Relaxed structures: NiAuCu2Zn4

One point defect at a time was put into NiAuCu2Zn4: Au-on-Ni antisite; Zn vacancy (next to 3 Au, 4 Cu, 1 Ni and 6 Zn); Au vacancy. The perfect cell has 32 atoms. Its lattice was held, and the atoms relaxed.

NiAuCu2Zn4 (R-3m), relaxed in r2SCAN:
{"group": "R-3m", "cell": {"a": 4.178, "c": 20.796}, "sites": [["Au", "3b", 0, 0, 0.5], ["Cu", "6c", 0, 0, 0.2522], ["Ni", "3a", 0, 0, 0], ["Zn", "6c", 0, 0, 0.1178], ["Zn", "6c", 0, 0, 0.3704]]}

NiAuCu2Zn4 (R-3m), relaxed in PBEsol:
{"group": "R-3m", "cell": {"a": 4.164, "c": 20.672}, "sites": [["Au", "3b", 0, 0, 0.5], ["Cu", "6c", 0, 0, 0.2515], ["Ni", "3a", 0, 0, 0], ["Zn", "6c", 0, 0, 0.1181], ["Zn", "6c", 0, 0, 0.3703]]}

NiAuCu2Zn4 (R-3m), relaxed in r2SCAN+rVV10:
{"group": "R-3m", "cell": {"a": 4.161, "c": 20.684}, "sites": [["Au", "3b", 0, 0, 0.5], ["Cu", "6c", 0, 0, 0.2519], ["Ni", "3a", 0, 0, 0], ["Zn", "6c", 0, 0, 0.1179], ["Zn", "6c", 0, 0, 0.3704]]}

A neutral Au-on-Ni antisite in NiAuCu2Zn4 (R-3m), 32-atom cell, relaxed in r2SCAN:
{"group": "R-3m", "cell": {"a": 8.357, "c": 20.796}, "sites": [["Au", "3a", 0, 0, 0], ["Au", "3b", 0, 0, 0.5], ["Au", "9d", 0, 0.5, 0.5], ["Cu", "6c", 0, 0, 0.2502], ["Cu", "18h", 0.0014, 0.5007, 0.2518], ["Ni", "9e", 0, 0.5, 0], ["Zn", "6c", 0, 0, 0.1242], ["Zn", "6c", 0, 0, 0.3702], ["Zn", "18h", 0.0013, 0.5007, 0.1179], ["Zn", "18h", 0.0146, 0.5073, 0.3716]]}

A neutral Au-on-Ni antisite in NiAuCu2Zn4 (R-3m), 32-atom cell, relaxed in PBEsol:
{"group": "R-3m", "cell": {"a": 8.328, "c": 20.672}, "sites": [["Au", "3a", 0, 0, 0], ["Au", "3b", 0, 0, 0.5], ["Au", "9d", 0, 0.5, 0.5], ["Cu", "6c", 0, 0, 0.2499], ["Cu", "18h", 0.0008, 0.5004, 0.2513], ["Ni", "9e", 0, 0.5, 0], ["Zn", "6c", 0, 0, 0.1242], ["Zn", "6c", 0, 0, 0.3703], ["Zn", "18h", 0.0013, 0.5007, 0.1181], ["Zn", "18h", 0.0143, 0.5072, 0.3715]]}

A neutral Au-on-Ni antisite in NiAuCu2Zn4 (R-3m), 32-atom cell, relaxed in r2SCAN+rVV10:
{"group": "R-3m", "cell": {"a": 8.323, "c": 20.684}, "sites": [["Au", "3a", 0, 0, 0], ["Au", "3b", 0, 0, 0.5], ["Au", "9d", 0, 0.5, 0.5], ["Cu", "6c", 0, 0, 0.2502], ["Cu", "18h", 0.0012, 0.5006, 0.2516], ["Ni", "9e", 0, 0.5, 0], ["Zn", "6c", 0, 0, 0.1242], ["Zn", "6c", 0, 0, 0.3703], ["Zn", "18h", 0.0013, 0.5006, 0.118], ["Zn", "18h", 0.0144, 0.5072, 0.3715]]}
